Relaxed structures: SiS2

Films of SiS2 were cut with (010), (100) or (110) faces. Each has the bulk's composition, and bare surfaces. The in-plane lattice was held at the bulk's, and all atoms relaxed.

SiS2 (Pna21), relaxed in HSE06 (our DFT code):
{"group": "Pna2_1", "cell": {"a": 5.895, "b": 7.877, "c": 5.799}, "sites": [["S", "4a", 0.0448, 0.1133, 0.3695], ["S", "4a", 0.0893, 0.6461, 0.3863], ["Si", "4a", 0.0658, 0.1249, 0.0002]]}

SiS2 (Pna21), relaxed in GAM (VASP):
{"group": "Pna2_1", "cell": {"a": 5.918, "b": 7.874, "c": 5.832}, "sites": [["S", "4a", 0.0434, 0.1108, 0.3656], ["S", "4a", 0.094, 0.6486, 0.3897], ["Si", "4a", 0.0642, 0.1248, 0.0007]]}

The (010) surface of SiS2 (Pna21), 11.6 Å film, relaxed in HSE06 (our DFT code):
18
Lattice="5.7993 0 0 0 5.8946 0 0 0 22.8582" pbc="T T F"
S 0.745 0.811 5.739
S 3.682 2.579 6.658
Si 5.743 2.145 6.887
S 0.744 3.429 8.342
Si 2.889 3.315 8.488
S 3.548 5.352 8.645
S 3.554 2.403 10.293
Si 2.89 0.374 10.447
S 0.747 0.294 10.539
S 3.647 5.601 12.32
Si 5.79 5.521 12.411
S 0.655 3.491 12.565
S 0.648 0.542 14.213
Si 5.789 2.58 14.37
S 3.644 2.465 14.516
Si 2.843 3.749 15.971
S 0.782 3.316 16.201
S 3.645 5.084 17.119

The (010) surface of SiS2 (Pna21), 11.6 Å film, relaxed in PBEsol (our DFT code):
18
Lattice="5.7318 0 0 0 5.828 0 0 0 22.8582" pbc="T T F"
S 0.762 0.612 6.051
S 3.614 2.499 6.736
Si 5.663 2.048 7.072
S 0.707 3.458 8.433
Si 2.854 3.296 8.562
S 3.546 5.329 8.665
S 3.55 2.415 10.378
S 0.706 0.327 10.505
Si 2.856 0.389 10.475
Si 5.722 5.439 12.383
S 3.572 5.501 12.353
S 0.684 3.413 12.48
S 0.68 0.499 14.194
Si 5.72 2.532 14.296
S 3.573 2.37 14.426
Si 2.797 3.78 15.787
S 0.748 3.329 16.122
S 3.628 5.216 16.807

The (010) surface of SiS2 (Pna21), 11.6 Å film, relaxed in r2SCAN (our DFT code):
18
Lattice="5.797 0 0 0 5.8859 0 0 0 22.8582" pbc="T T F"
S 0.734 0.65 5.946
S 3.688 2.559 6.697
Si 5.734 2.077 6.988
S 0.746 3.446 8.363
Si 2.891 3.318 8.52
S 3.554 5.355 8.659
S 3.56 2.411 10.329
S 0.74 0.311 10.53
Si 2.885 0.382 10.461
S 3.638 5.575 12.328
Si 5.784 5.504 12.397
S 0.662 3.475 12.529
S 0.656 0.531 14.199
Si 5.79 2.568 14.338
S 3.645 2.44 14.495
Si 2.835 3.809 15.87
S 0.79 3.327 16.161
S 3.633 5.236 16.912

The (010) surface of SiS2 (Pna21), 11.6 Å film, relaxed in GAM (VASP):
18
Lattice="5.8314 0 0 0 5.9177 0 0 0 22.8582" pbc="T T F"
S 0.724 0.771 5.764
S 3.733 2.595 6.658
Si 5.78 2.14 6.869
S 0.777 3.449 8.267
Si 2.905 3.318 8.467
S 3.551 5.344 8.659
S 3.538 2.387 10.26
Si 2.9 0.364 10.441
S 0.771 0.272 10.558
S 3.687 5.645 12.3
Si 5.816 5.554 12.417
S 0.622 3.531 12.598
S 0.635 0.574 14.199
Si 5.82 2.6 14.392
S 3.693 2.469 14.591
Si 2.864 3.778 15.989
S 0.817 3.322 16.2
S 3.64 5.147 17.094

The (100) surface of SiS2 (Pna21), 11.7 Å film, relaxed in HSE06 (our DFT code):
24
Lattice="7.8771 0 0 0 5.7993 0 0 0 22.6826" pbc="T T F"
S 5.046 0.748 6.627
S 6.947 3.854 7.101
S 0.811 0.921 7.175
S 2.793 3.541 7.425
Si 6.678 0.178 7.565
Si 0.784 2.918 7.765
Si 3.192 2.81 9.371
S 6.789 0.528 9.743
S 3.106 0.692 9.743
S 1.239 3.419 10.111
S 4.947 3.56 10.242
Si 4.93 5.688 10.417
Si 0.992 2.788 12.265
S 1.008 0.66 12.44
S 5.178 0.519 12.572
S 2.85 3.427 12.94
S 7.045 3.592 12.94
Si 7.131 5.709 13.312
Si 4.722 0.019 14.918
Si 2.74 3.078 15.117
S 6.732 0.641 15.257
S 4.749 3.821 15.507
S 3.008 0.955 15.581
S 1.108 3.647 16.056

The (100) surface of SiS2 (Pna21), 11.7 Å film, relaxed in PBEsol (our DFT code):
24
Lattice="7.7083 0 0 0 5.7318 0 0 0 22.6826" pbc="T T F"
S 4.849 0.813 6.741
S 6.724 3.807 7.105
S 0.821 0.898 7.172
S 2.768 3.546 7.406
Si 6.516 0.19 7.617
Si 0.761 2.903 7.775
Si 3.159 2.744 9.337
S 2.994 0.632 9.745
S 6.701 0.535 9.791
S 1.208 3.405 10.09
S 4.916 3.459 10.256
Si 4.834 5.59 10.444
Si 0.98 2.724 12.238
S 1.062 0.593 12.427
S 5.062 0.539 12.592
S 2.847 3.401 12.891
S 6.848 3.498 12.937
Si 7.013 5.61 13.346
Si 4.615 0.037 14.908
Si 2.662 3.056 15.066
S 6.622 0.68 15.276
S 4.675 3.764 15.511
S 2.869 0.941 15.578
S 0.994 3.679 15.941

The (100) surface of SiS2 (Pna21), 11.7 Å film, relaxed in r2SCAN (our DFT code):
24
Lattice="7.7915 0 0 0 5.797 0 0 0 22.6826" pbc="T T F"
S 4.96 0.747 6.59
S 0.815 0.914 7.11
S 6.843 3.845 7.07
S 2.783 3.561 7.417
Si 6.594 0.177 7.531
Si 0.778 2.91 7.705
Si 3.156 2.81 9.369
S 6.738 0.535 9.709
S 3.069 0.686 9.714
S 1.208 3.425 10.115
S 4.916 3.553 10.235
Si 4.889 5.685 10.418
Si 0.994 2.787 12.265
S 1.02 0.654 12.448
S 5.104 0.526 12.568
S 2.842 3.433 12.974
S 6.965 3.585 12.968
Si 7.052 5.708 13.314
Si 4.674 0.011 14.978
Si 2.698 3.076 15.151
S 6.678 0.662 15.265
S 2.948 0.946 15.613
S 4.711 3.812 15.573
S 1.065 3.645 16.093

The (110) surface of SiS2 (Pna21), 13.9 Å film, relaxed in HSE06 (our DFT code):
36
Lattice="5.7993 0 0 0 9.8383 0 0 0 26.3999" pbc="T T F"
S 0.633 8.371 6.309
S 3.614 3.294 7.217
Si 0.16 9.363 7.93
S 3.746 9.652 8.039
S 0.917 5.025 8.147
Si 2.907 1.647 8.408
S 0.807 1.54 8.501
Si 2.899 4.593 8.719
S 3.77 6.439 9.147
Si 0.076 6.38 9.57
S 0.606 8.371 9.857
S 3.406 2.927 10.254
S 0.603 5.373 11.391
S 3.42 0.17 11.745
Si 2.758 2.117 12.244
S 0.643 2.036 12.58
S 3.648 6.768 12.856
Si 5.773 6.524 13.041
Si 2.874 8.677 13.359
S 0.749 8.433 13.544
S 3.543 3.326 13.82
Si 5.658 3.245 14.156
S 0.521 5.193 14.655
S 3.503 9.828 15.009
S 0.506 2.435 16.146
S 3.506 6.829 16.543
Si 2.976 8.821 16.83
S 0.87 8.762 17.253
Si 0 0.77 17.681
S 3.707 3.822 17.899
Si 0.007 3.716 17.992
S 3.817 0.337 18.253
S 0.846 5.549 18.361
Si 3.059 5.838 18.47
S 0.714 2.068 19.183
S 3.533 6.83 20.091

The (110) surface of SiS2 (Pna21), 13.9 Å film, relaxed in PBEsol (our DFT code):
36
Lattice="5.7318 0 0 0 9.6635 0 0 0 26.3999" pbc="T T F"
S 0.63 8.1 6.494
S 3.618 3.335 7.254
Si 0.158 9.234 8.042
S 3.678 9.502 8.032
S 0.886 5.032 8.148
Si 2.876 1.694 8.448
S 0.764 1.635 8.465
Si 2.859 4.61 8.765
S 3.691 6.473 9.224
Si 0.071 6.357 9.622
S 0.612 8.343 10.008
S 3.422 2.943 10.296
S 0.616 5.255 11.393
S 3.426 0.164 11.718
Si 2.726 2.096 12.25
S 0.603 1.971 12.539
S 3.573 6.595 12.844
Si 5.707 6.404 13.051
Si 2.841 8.527 13.348
S 0.707 8.335 13.556
S 3.469 3.297 13.861
Si 5.592 3.171 14.15
S 0.56 5.103 14.682
S 3.482 0.012 15.006
S 0.556 2.324 16.104
S 3.478 6.588 16.392
Si 2.937 8.574 16.778
S 0.825 8.458 17.176
Si 5.725 0.657 17.634
S 3.63 3.632 17.935
Si 0.011 3.573 17.952
S 3.752 0.236 18.252
S 0.812 5.429 18.368
Si 3.024 5.697 18.358
S 0.752 1.933 19.146
S 3.496 6.831 19.906

The (110) surface of SiS2 (Pna21), 13.9 Å film, relaxed in r2SCAN (our DFT code):
36
Lattice="5.797 0 0 0 9.7648 0 0 0 26.3999" pbc="T T F"
S 0.648 8.329 6.346
S 3.625 3.341 7.216
Si 0.164 9.344 7.953
S 3.746 9.63 8.024
S 0.911 5.063 8.135
Si 2.911 1.698 8.417
S 0.808 1.605 8.498
Si 2.893 4.636 8.712
S 3.762 6.477 9.163
Si 0.071 6.389 9.589
S 0.611 8.377 9.896
S 3.423 2.968 10.27
S 0.596 5.339 11.387
S 3.426 0.171 11.733
Si 2.754 2.119 12.238
S 0.636 2.021 12.56
S 3.629 6.699 12.855
Si 5.758 6.473 13.051
Si 2.859 8.615 13.349
S 0.731 8.388 13.545
S 3.534 3.301 13.84
Si 5.652 3.204 14.162
S 0.527 5.151 14.667
S 3.495 9.748 15.013
S 0.524 2.355 16.13
S 3.51 6.71 16.504
Si 2.969 8.698 16.811
S 0.863 8.61 17.237
Si 5.791 0.686 17.688
S 3.706 3.718 17.902
Si 0.013 3.625 17.983
S 3.81 0.259 18.265
S 0.847 5.458 18.376
Si 3.063 5.743 18.447
S 0.726 1.982 19.184
S 3.546 6.758 20.054

The (110) surface of SiS2 (Pna21), 13.9 Å film, relaxed in GAM (VASP):
36
Lattice="5.8314 0 0 0 9.852 0 0 0 26.3999" pbc="T T F"
S 0.59 8.457 6.212
S 3.626 3.295 7.212
Si 0.137 9.396 7.853
S 3.764 9.699 8.011
S 0.953 5.046 8.143
S 0.815 1.536 8.446
Si 2.898 1.655 8.372
Si 2.921 4.581 8.7
S 3.818 6.405 9.118
Si 0.081 6.39 9.545
S 0.59 8.381 9.762
S 3.405 2.913 10.231
S 0.603 5.427 11.373
S 3.433 0.17 11.775
Si 2.787 2.121 12.236
S 0.686 2.066 12.597
S 3.695 6.795 12.87
Si 5.809 6.541 13.032
Si 2.893 8.681 13.367
S 0.779 8.427 13.53
S 3.601 3.304 13.803
Si 5.703 3.249 14.164
S 0.518 5.2 14.625
S 3.519 9.795 15.027
S 0.489 2.457 16.169
S 3.506 6.841 16.638
Si 2.996 8.832 16.854
S 0.902 8.817 17.282
Si 0.005 0.789 17.699
Si 5.813 3.716 18.027
S 3.731 3.834 17.954
S 3.869 0.324 18.257
S 0.848 5.523 18.389
Si 3.053 5.826 18.547
S 0.71 2.075 19.188
S 3.506 6.765 20.188
